Relaxed structures: CdS

In CdS, a fraction x of the Cd atoms was replaced by Zn. Every composition used one cell of 12 atoms with 6 of these sites, and the atoms and the lattice relaxed.

ZnCd2S3 (Cmc21), relaxed in PBE (VASP):
{"group": "Cmc2_1", "cell": {"a": 12.243, "b": 7.071, "c": 6.638}, "sites": [["Cd", "8b", 0.1632, 0.1702, 0.0002], ["S", "4a", 0, 0.354, 0.857], ["S", "8b", 0.1568, 0.1768, 0.3871], ["Zn", "4a", 0, 0.3396, 0.4995]]}
